Trigonal AgAuIn4 from first principles

This crystal was derived from AgIn2 (P63/mmc) by making a 2 + 2 superlattice of Ag and Au (0001) planes.

Method
The geometry is from r2SCAN (our DFT code, 500 eV cutoff) under symmetry constraints. Values from the hybrid HSE06 (our DFT code), PBEsol (our DFT code) and the machine-learned potential PET-OMAD-S follow a separate relaxation.

Computing times, on virtual CPUs of a shared AMD EPYC server
Method | k-points | One run
r2SCAN (our DFT code) | 11×11×1 | 53 s on 1 CPU
r2SCAN (VASP) | 11×11×1 | not given
PBEsol (our DFT code) | 11×11×1 | 27 s on 1 CPU
r2SCAN+SOC (our DFT code) | 11×11×1 | 49 s on 2 CPUs
HSE06 (our DFT code) | 10×10×1 | 46 s on 6 CPUs
HSE12s (our DFT code) | 10×10×1 | 71 s on 6 CPUs
PET-OMAD-S | n/a | 1.2 s on 1 CPU
One run is the wall time to compute the 12-atom cell from scratch, at fixed geometry with those k-points, plus any analysis of its bands, orbitals and charges, which differs between methods.

A machine-learned potential finds that this structure, once disturbed, distorts and gains at least 6 meV per atom. HSE06 tends to make a metal's bands too wide and its moments too large, so a GGA is often nearer to measurement. The density of states is a broadened average over interpolated bands, and can be 20% or more from the value at the Fermi level itself. A review of the runs doubts the density of states from HSE06 (our DFT code) and HSE12s (our DFT code), as the k-mesh, or the interpolation on it, may be too coarse.

Properties
Property | r2SCAN | HSE06 | PBEsol | PET-OMAD-S
Formation energy (eV/atom) | −0.069 | −0.057 | −0.047 | −0.034
Volume per atom (Å³) | 23.06 | 22.93 | 22.18 | 22.18
Bulk modulus (GPa) | n/a | 52 | n/a | 57
Density of states within 0.4 eV of E_F (states/eV per atom) | 0.34 | 0.32 | 0.34 | n/a
Shear modulus (GPa) | n/a | 17 | n/a | 12
Debye temperature from elasticity (K) | n/a | 158 | n/a | 137

It has no band gap in r2SCAN. It has none in HSE06 or HSE12s either.

Stability
At 0 K, PBEsol finds almost no stiffness against one strain, though HSE06 finds no imaginary vibration at the zone centre.

Structure
The crystal is trigonal (P-3m1). Its primitive cell in POSCAR format:
AgAuIn4
1.0
3.5048 0 0
-1.7524 3.0352 0
0 0 26.0098
Au Ag In
2 2 8
Direct
0 0 0.1262
0 0 0.3738
0 0 0.6235
0 0 0.8765
0.3333 0.6667 0.0502
0.3333 0.6667 0.5443
0.6667 0.3333 0.4498
0.6667 0.3333 0.9557
0.6667 0.3333 0.2977
0.6667 0.3333 0.7972
0.3333 0.6667 0.2023
0.3333 0.6667 0.7028